Relaxed structures: RbCl2F

In RbCl2F, a fraction x of the Rb atoms was replaced by K. Every composition used one cell of 16 atoms with 4 of these sites, and the atoms and the lattice relaxed.

RbCl2F (P4/mmm), relaxed in PBEsol (GPAW):
{"group": "P4/mmm", "cell": {"a": 3.947, "c": 6.808}, "sites": [["Cl", "2h", 0.5, 0.5, 0.3474], ["F", "1c", 0.5, 0.5, 0], ["Rb", "1a", 0, 0, 0]]}

KRb3Cl8F4 (I4/mmm), relaxed in PBEsol (GPAW):
{"group": "I4/mmm", "cell": {"a": 7.798, "c": 13.619}, "sites": [["Cl", "16m", 0.248, 0.248, 0.1738], ["F", "8h", 0.2425, 0.2425, 0], ["K", "2a", 0, 0, 0], ["Rb", "2b", 0, 0, 0.5], ["Rb", "4c", 0, 0.5, 0]]}

KRb3Cl8F4 (I4/mmm), relaxed in r2SCAN (VASP):
{"group": "I4/mmm", "cell": {"a": 7.791, "c": 13.819}, "sites": [["Cl", "16m", 0.248, 0.248, 0.1757], ["F", "8h", 0.2425, 0.2425, 0], ["K", "2a", 0, 0, 0], ["Rb", "2b", 0, 0, 0.5], ["Rb", "4c", 0, 0.5, 0]]}

KRbCl4F2 (P4/mmm), relaxed in HSE06 (VASP):
{"group": "P4/mmm", "cell": {"a": 5.508, "c": 7.031}, "sites": [["Cl", "4i", 0, 0.5, 0.357], ["F", "2f", 0, 0.5, 0], ["K", "1a", 0, 0, 0], ["Rb", "1c", 0.5, 0.5, 0]]}

KRbCl4F2 (P4/mmm), relaxed in PBEsol (GPAW):
{"group": "P4/mmm", "cell": {"a": 5.457, "c": 6.818}, "sites": [["Cl", "4i", 0, 0.5, 0.3479], ["F", "2f", 0, 0.5, 0], ["K", "1a", 0, 0, 0], ["Rb", "1c", 0.5, 0.5, 0]]}

KRbCl4F2 (P4/mmm), relaxed in r2SCAN (VASP):
{"group": "P4/mmm", "cell": {"a": 5.449, "c": 6.917}, "sites": [["Cl", "4i", 0, 0.5, 0.3517], ["F", "2f", 0, 0.5, 0], ["K", "1a", 0, 0, 0], ["Rb", "1c", 0.5, 0.5, 0]]}

K3RbCl8F4 (I4/mmm), relaxed in PBEsol (GPAW):
{"group": "I4/mmm", "cell": {"a": 7.601, "c": 13.646}, "sites": [["Cl", "16m", 0.2481, 0.2481, 0.1741], ["F", "8h", 0.243, 0.243, 0], ["K", "2a", 0, 0, 0], ["K", "4c", 0, 0.5, 0], ["Rb", "2b", 0, 0, 0.5]]}

K3RbCl8F4 (I4/mmm), relaxed in r2SCAN (VASP):
{"group": "I4/mmm", "cell": {"a": 7.592, "c": 13.841}, "sites": [["Cl", "16m", 0.2481, 0.2481, 0.176], ["F", "8h", 0.2431, 0.2431, 0], ["K", "2a", 0, 0, 0], ["K", "4c", 0, 0.5, 0], ["Rb", "2b", 0, 0, 0.5]]}

KCl2F (P4/mmm), relaxed in HSE06 (VASP):
{"group": "P4/mmm", "cell": {"a": 3.793, "c": 7.061}, "sites": [["Cl", "2h", 0.5, 0.5, 0.3579], ["F", "1c", 0.5, 0.5, 0], ["K", "1a", 0, 0, 0]]}

KCl2F (P4/mmm), relaxed in PBEsol (GPAW):
{"group": "P4/mmm", "cell": {"a": 3.75, "c": 6.832}, "sites": [["Cl", "2h", 0.5, 0.5, 0.3487], ["F", "1c", 0.5, 0.5, 0], ["K", "1a", 0, 0, 0]]}
